Crystal record: Ge3SnSe2Te2 (P4/mmm)

This crystal was built from Pb3SnSe2Te2 (P4/mmm; itself made from Pb3SnTe4 by substitution) by replacing Pb by Ge.

Method
r2SCAN: meta-GGA DFT (VASP), gave the structure
PBEsol: plane-wave DFT (VASP), relaxed for itself
PET-OMAD-S: machine-learned potential, relaxed for itself

Computing times, on virtual CPUs of a shared Intel Xeon server
Method | k-points | One run
r2SCAN (VASP) | 10×10×3 | 3.2 min on 6 CPUs
PBEsol (VASP) | 10×10×3 | 3.9 min on 1 CPU
mBEEF (VASP) | 10×10×3 | 11 min on 2 CPUs
HSE06 (VASP) | 5×5×2 | 15 min on 16 CPUs
PET-OMAD-S | n/a | under 1 s on 1 CPU
One run is the wall time to compute the 8-atom cell from scratch, at fixed geometry with those k-points, plus any analysis of its bands, orbitals and charges, which differs between methods.

A machine-learned potential finds that this structure, once disturbed, distorts and gains at least 48 meV per atom.

Structure
The crystal is tetragonal (P4/mmm). Its primitive cell in JSON:
{"lattice_angstrom": [[2.9734, 0.0, 2.9734], [2.9734, 0.0, -2.9734], [0.0, 11.77, 0.0]], "species": ["Se", "Se", "Sn", "Te", "Te", "Ge", "Ge", "Ge"], "fractional": [[0.0, 0.0, 0.2573], [0.0, 0.0, 0.7427], [0.0, 0.0, 0.0], [0.5, 0.5, 0.0], [0.5, 0.5, 0.5], [0.5, 0.5, 0.7457], [0.0, 0.0, 0.5], [0.5, 0.5, 0.2543]]}

Sn has 2 Se at 3.03 and 4 Te at 2.97 Å.

Stability
At 0 K, PET-OMAD-S finds it unstable, with imaginary vibration at the zone centre (down to 112i cm⁻¹).

Properties
Property | r2SCAN | PBEsol | PET-OMAD-S
Formation energy (eV/atom) | −0.062 | −0.140 | −0.150
Volume per atom (Å³) | 26.01 | 25.20 | 25.17

It has no band gap in r2SCAN.